Relaxed structures: In3P2As

The amount of Cd in In3P2As was varied, by putting it in place of one In atom (next to 3 As and 3 P) in cells of 24 and 12 atoms. In each cell the atoms and the lattice relaxed.

Cd substituting for In (next to 3 As and 3 P) in In3P2As (P-3m1), 8.33% Cd, relaxed in r2SCAN (VASP):
{"group": "P3m1", "cell": {"a": 7.839, "c": 9.672}, "sites": [["As", "1b", "1/3", "2/3", 0.0002], ["As", "3d", 0.3329, 0.1665, 0.0002], ["Cd", "1a", 0, 0, 0.8221], ["In", "1b", "1/3", "2/3", 0.5024], ["In", "1c", "2/3", "1/3", 0.1759], ["In", "3d", 0.0004, 0.5002, 0.8221], ["In", "3d", 0.1666, 0.3332, 0.1779], ["In", "3d", 0.3328, 0.1664, 0.5013], ["P", "1a", 0, 0, 0.3361], ["P", "1c", "2/3", "1/3", 0.6646], ["P", "3d", 0.1678, 0.3357, 0.6625], ["P", "3d", 0.5002, 0.0005, 0.3355]]}

Cd substituting for In (next to 3 As and 3 P) in In3P2As (P-3m1), 8.33% Cd, relaxed in PBEsol (GPAW):
{"group": "P3m1", "cell": {"a": 7.773, "c": 9.58}, "sites": [["As", "1b", "1/3", "2/3", 0.0007], ["As", "3d", 0.3302, 0.1651, 0.9991], ["Cd", "1a", 0, 0, 0.8208], ["In", "1b", "1/3", "2/3", 0.502], ["In", "1c", "2/3", "1/3", 0.1747], ["In", "3d", 0.0006, 0.5003, 0.8221], ["In", "3d", 0.1666, 0.3331, 0.1785], ["In", "3d", 0.3333, 0.1667, 0.5012], ["P", "1a", 0, 0, 0.3366], ["P", "1c", "2/3", "1/3", 0.665], ["P", "3d", 0.167, 0.334, 0.6634], ["P", "3d", 0.5005, 0.0009, 0.3358]]}

Cd substituting for In (next to 3 As and 3 P) in In3P2As (P-3m1), 16.7% Cd, relaxed in r2SCAN (VASP):
12
Lattice="3.9072 0 0 -1.9536 3.3837 0 0 0 19.4207" pbc="T T T"
As 0 0 -0.002
In 1.954 1.128 1.735
P 0 2.256 3.247
In 0 0 4.907
P 1.954 1.128 6.401
Cd 0 2.256 7.984
As 0 0 9.725
In 1.954 1.128 11.418
P 0 2.256 12.978
In 0 0 14.565
P 1.954 1.128 16.16
In 0 2.256 17.696

Cd substituting for In (next to 3 As and 3 P) in In3P2As (P-3m1), 16.7% Cd, relaxed in PBEsol (GPAW):
12
Lattice="3.8721 0 0 -1.936 3.3533 0 0 0 19.225" pbc="T T T"
As 0 0 0.004
In 1.936 1.118 1.729
P 0 2.236 3.239
In 0 0 4.86
P 1.936 1.118 6.377
Cd 0 2.236 7.898
As 0 0 9.592
In 1.936 1.118 11.294
P 0 2.236 12.834
In 0 0 14.408
P 1.936 1.118 15.99
In 0 2.236 17.514
